Relaxed structures: Pd4Cu3Ga2

The outermost plane of Cu on both faces of a (10-10) film of Pd4Cu3Ga2 was replaced by Mn, Zn or Ag. The film has 18 atoms in its cell. They relaxed, at the in-plane lattice that an earlier step gave it.

A (10-10) film of Pd4Cu3Ga2, about 7 Å thick (on the ordered crystal's own axes), relaxed in PBEsol:
18
Lattice="4.1849 0 0 0 7.8839 0 0 0 19.0404" pbc="T T F"
Pd 0 0.91 6.62
Ga 0 6.261 6.666
Cu 0 3.702 6.81
Cu 2.092 7.717 7.511
Pd 2.092 2.423 7.58
Pd 2.092 5.188 7.683
Ga 0 1.877 8.927
Pd 0 7.098 9.027
Cu 0 4.414 9.101
Cu 2.092 3.47 9.939
Pd 2.092 0.786 10.014
Ga 2.092 6.006 10.113
Pd 0 2.696 11.357
Cu 0 0.167 11.529
Pd 0 5.461 11.46
Cu 2.092 4.182 12.231
Ga 2.092 1.623 12.374
Pd 2.092 6.974 12.42

A (10-10) film of Pd4Cu3Ga2, about 7 Å thick (on the ordered crystal's own axes), with Mn for the outermost Cu, spin-polarized, relaxed in PBEsol:
18
Lattice="4.1849 0 0 0 7.8839 0 0 0 18.8003" pbc="T T F"
Mn 0 3.697 6.459
Ga 0 6.41 6.497
Pd 0 1.04 6.564
Pd 2.092 5.242 7.406
Cu 2.092 7.781 7.372
Pd 2.092 2.517 7.522
Ga 0 1.892 8.923
Cu 0 4.389 8.87
Pd 0 7.092 8.91
Pd 2.092 0.792 9.89
Cu 2.092 3.495 9.93
Ga 2.092 5.991 9.877
Pd 0 5.366 11.278
Cu 0 0.103 11.428
Pd 0 2.642 11.394
Pd 2.092 6.844 12.236
Ga 2.092 1.474 12.303
Mn 2.092 4.187 12.341

A (10-10) film of Pd4Cu3Ga2, about 7 Å thick (on the ordered crystal's own axes), with Zn for the outermost Cu, relaxed in PBEsol:
18
Lattice="4.1849 0 0 0 7.8839 0 0 0 18.8003" pbc="T T F"
Zn 0 3.606 6.535
Ga 0 6.352 6.515
Pd 0 0.977 6.591
Pd 2.092 5.173 7.362
Cu 2.092 7.718 7.374
Pd 2.092 2.456 7.554
Cu 0 4.392 8.882
Pd 0 7.1 8.911
Ga 0 1.894 8.966
Ga 2.092 5.99 9.835
Pd 2.092 0.784 9.889
Cu 2.092 3.492 9.918
Pd 0 5.428 11.246
Cu 0 0.166 11.427
Pd 0 2.711 11.438
Pd 2.092 6.907 12.21
Ga 2.092 1.532 12.286
Zn 2.092 4.278 12.265

A (10-10) film of Pd4Cu3Ga2, about 7 Å thick (on the ordered crystal's own axes), with Ag for the outermost Cu, relaxed in PBEsol:
18
Lattice="4.1849 0 0 0 7.8839 0 0 0 18.8003" pbc="T T F"
Ag 0 3.807 6.283
Pd 0 1.031 6.483
Ga 0 6.43 6.471
Cu 2.092 7.857 7.394
Pd 2.092 5.335 7.52
Pd 2.092 2.554 7.619
Ga 0 1.83 8.844
Cu 0 4.309 8.821
Pd 0 7.087 8.878
Pd 2.092 0.796 9.923
Cu 2.092 3.575 9.98
Ga 2.092 6.054 9.956
Pd 0 5.33 11.181
Pd 0 2.548 11.28
Cu 0 0.027 11.406
Ga 2.092 1.454 12.329
Pd 2.092 6.853 12.317
Ag 2.092 4.077 12.517
